Relaxed structures: HfN

Films of HfN with (10-10) faces were cut to different thicknesses. Each has the bulk's composition, and bare surfaces. The in-plane lattice was held at the bulk's, and all atoms relaxed.

HfN (P63/mmc), relaxed in PBE:
{"group": "P6_3/mmc", "cell": {"a": 3.159, "c": 5.452}, "sites": [["Hf", "2c", "1/3", "2/3", 0.25], ["N", "2a", 0, 0, 0]]}

The (10-10) surface of HfN (P63/mmc), 5.5 Å film, relaxed in PBE:
8
Lattice="3.1593 0 0 0 5.452 0 0 0 17.5591" pbc="T T F"
Hf 0 1.363 6.77
N 1.58 0.009 7.362
N 1.58 2.717 7.362
Hf 0 4.089 8.181
Hf 1.58 1.363 9.378
N 0 2.735 10.197
N 0 5.443 10.197
Hf 1.58 4.089 10.789

The (10-10) surface of HfN (P63/mmc), 8.2 Å film, relaxed in PBE:
12
Lattice="3.1593 0 0 0 5.452 0 0 0 20.2945" pbc="T T F"
Hf 0 1.363 6.723
N 1.58 0 7.374
N 1.58 2.726 7.374
Hf 0 4.089 8.216
Hf 1.58 1.363 9.274
N 0 0 10.147
N 0 2.726 10.147
Hf 1.58 4.089 11.02
Hf 0 1.363 12.079
N 1.58 0 12.92
N 1.58 2.726 12.92
Hf 0 4.089 13.572

The (10-10) surface of HfN (P63/mmc), 10.9 Å film, relaxed in PBE:
16
Lattice="3.1593 0 0 0 5.452 0 0 0 23.03" pbc="T T F"
Hf 0 1.363 6.718
N 1.58 0 7.373
N 1.58 2.726 7.373
Hf 0 4.089 8.216
Hf 1.58 1.363 9.265
N 0 2.736 10.149
N 0 5.442 10.149
Hf 1.58 4.089 11.032
Hf 0 1.363 11.998
N 1.58 0.01 12.881
N 1.58 2.716 12.881
Hf 0 4.089 13.765
Hf 1.58 1.363 14.814
N 0 0 15.657
N 0 2.726 15.657
Hf 1.58 4.089 16.311
